Relaxed structures: W2Ru3Ni

In W2Ru3Ni, a fraction x of the Ni atoms was replaced by Pt. Every composition used one cell of 12 atoms with 2 of these sites, and the atoms and the lattice relaxed.

W2Ru3Ni (P1), relaxed in r2SCAN:
12
Lattice="1.3614 -1.8768 4.0652 5.4427 0 0.001 -1.3599 5.6905 4.0657" pbc="T T T"
W 1.362 1.769 1.339
W 4.083 1.769 1.339
Ni 2.722 0.039 2.765
Ni 5.443 0.039 2.765
Ru 1.361 5.643 4.038
Ru 4.083 5.643 4.039
W 1.359 1.969 4.1
W 4.081 1.969 4.101
Ru 0.001 3.88 5.431
Ru 2.723 3.88 5.432
Ru 1.362 1.924 6.722
Ru 4.084 1.924 6.722

W2Ru3Ni (P1), relaxed in PBEsol:
12
Lattice="1.3536 -1.8714 4.0486 5.4116 -0.0001 0.0009 -1.3523 5.6747 4.0495" pbc="T T T"
W 1.354 1.768 1.336
W 4.06 1.768 1.336
Ni 2.706 0.035 2.751
Ni 5.412 0.035 2.751
Ru 1.354 5.63 4.021
Ru 4.059 5.63 4.021
W 1.352 1.958 4.081
W 4.058 1.958 4.081
Ru 0.001 3.865 5.407
Ru 2.707 3.864 5.407
Ru 1.354 1.928 6.701
Ru 4.06 1.927 6.702

W2Ru3Ni (P1), relaxed in r2SCAN+rVV10:
12
Lattice="1.3578 -1.8701 4.056 5.4281 0 0.001 -1.3562 5.6714 4.057" pbc="T T T"
W 1.358 1.761 1.338
W 4.072 1.761 1.339
Ni 2.715 0.037 2.76
Ni 5.429 0.037 2.76
Ru 1.358 5.627 4.026
Ru 4.072 5.627 4.026
W 1.356 1.961 4.09
W 4.07 1.961 4.091
Ru 0.001 3.87 5.421
Ru 2.715 3.87 5.421
Ru 1.359 1.919 6.706
Ru 4.073 1.919 6.707

W2Ru3Ni (P1), relaxed in HSE06:
12
Lattice="1.3662 -1.8622 4.0432 5.4585 0.0001 0.0021 -1.363 5.6425 4.0414" pbc="T T T"
W 1.369 1.755 1.313
W 4.098 1.755 1.314
Ni 2.731 0.049 2.746
Ni 5.461 0.049 2.747
Ru 1.364 5.575 4.035
Ru 4.094 5.575 4.037
W 1.364 1.973 4.086
W 4.093 1.973 4.087
Ru 0.003 3.836 5.395
Ru 2.732 3.836 5.396
Ru 1.366 1.906 6.681
Ru 4.096 1.906 6.682

W4Ru6NiPt (P1), relaxed in PBEsol:
12
Lattice="1.3538 -1.9076 4.0783 5.4049 0.0033 0.005 -1.344 5.7799 4.0742" pbc="T T T"
W 1.366 1.845 1.311
W 4.04 1.86 1.359
Ni 2.705 0.04 2.752
Pt 5.406 0.027 2.758
W 1.368 2 4.096
W 4.056 2.034 4.125
Ru 1.347 5.712 4.096
Ru 4.067 5.699 4.073
Ru 0.027 3.875 5.416
Ru 2.687 3.899 5.419
Ru 1.361 1.982 6.767
Ru 4.063 1.972 6.772

W4Ru6NiPt (P1), relaxed in r2SCAN+rVV10:
12
Lattice="1.3569 -1.9098 4.0855 5.4157 0.0037 0.0057 -1.3458 5.7862 4.0808" pbc="T T T"
W 1.369 1.844 1.312
W 4.047 1.861 1.363
Ni 2.711 0.043 2.759
Pt 5.417 0.029 2.764
W 1.372 2.004 4.103
W 4.065 2.04 4.135
Ru 1.349 5.717 4.107
Ru 4.076 5.702 4.079
Ru 0.03 3.881 5.425
Ru 2.692 3.905 5.427
Ru 1.364 1.981 6.776
Ru 4.073 1.971 6.781

W4Ru6NiPt (P1), relaxed in HSE06:
12
Lattice="1.3573 -1.9033 4.0802 5.4212 0.0062 0.0056 -1.3445 5.7707 4.0769" pbc="T T T"
W 4.055 1.863 1.356
Ni 2.715 0.064 2.748
Pt 5.424 0.037 2.759
W 1.372 2.017 4.103
W 4.076 2.058 4.138
Ru 1.355 5.681 4.125
Ru 4.071 5.651 4.09
W 2.73 -0.071 5.374
Ru 0.029 3.857 5.406
Ru 2.697 3.885 5.407
Ru 1.365 2.002 6.776
Ru 4.08 1.973 6.773

W2Ru3Pt (P1), relaxed in r2SCAN:
12
Lattice="1.3667 -1.9256 4.1362 5.4641 -0.0007 0.0006 -1.3663 5.8423 4.1389" pbc="T T T"
W 1.368 1.899 1.358
W 4.1 1.899 1.358
Pt 2.732 0.036 2.794
Pt 5.464 0.036 2.794
W 1.364 2.057 4.182
W 4.096 2.057 4.182
Ru 1.366 5.74 4.151
Ru 4.098 5.74 4.152
Ru 0 3.9 5.473
Ru 2.732 3.9 5.474
Ru 1.367 2 6.869
Ru 4.099 2 6.87

W2Ru3Pt (P1), relaxed in PBEsol:
12
Lattice="1.3602 -1.9195 4.1147 5.4389 -0.0008 0.0003 -1.3603 5.8209 4.1162" pbc="T T T"
W 1.361 1.893 1.352
W 4.08 1.893 1.352
Pt 2.719 0.03 2.777
Pt 5.439 0.03 2.777
Ru 1.36 5.725 4.125
Ru 4.079 5.725 4.125
W 1.358 2.044 4.156
W 4.077 2.044 4.156
Ru 0 3.887 5.449
Ru 2.719 3.887 5.45
Ru 1.36 1.993 6.835
Ru 4.079 1.992 6.835

W2Ru3Pt (P1), relaxed in r2SCAN+rVV10:
12
Lattice="1.3628 -1.9208 4.124 5.4486 -0.0007 0.0005 -1.3625 5.8266 4.1261" pbc="T T T"
W 1.364 1.894 1.355
W 4.088 1.894 1.355
Pt 2.724 0.033 2.785
Pt 5.448 0.033 2.785
Ru 1.362 5.727 4.137
Ru 4.087 5.727 4.137
W 4.085 2.05 4.167
W 1.36 2.05 4.167
Ru 0 3.891 5.46
Ru 2.724 3.89 5.46
Ru 1.363 1.995 6.849
Ru 4.087 1.994 6.849

W2Ru3Pt (P1), relaxed in HSE06:
12
Lattice="1.3596 -1.9137 4.1215 5.4362 0.0007 0.001 -1.3576 5.8226 4.1314" pbc="T T T"
W 1.359 1.89 1.356
W 4.077 1.89 1.357
Pt 2.718 0.043 2.786
Pt 5.436 0.043 2.787
Ru 1.36 5.693 4.147
Ru 4.078 5.693 4.148
W 1.36 2.065 4.174
W 4.078 2.066 4.174
Ru 0.002 3.88 5.446
Ru 2.72 3.88 5.446
Ru 1.362 2.026 6.857
Ru 4.08 2.026 6.857
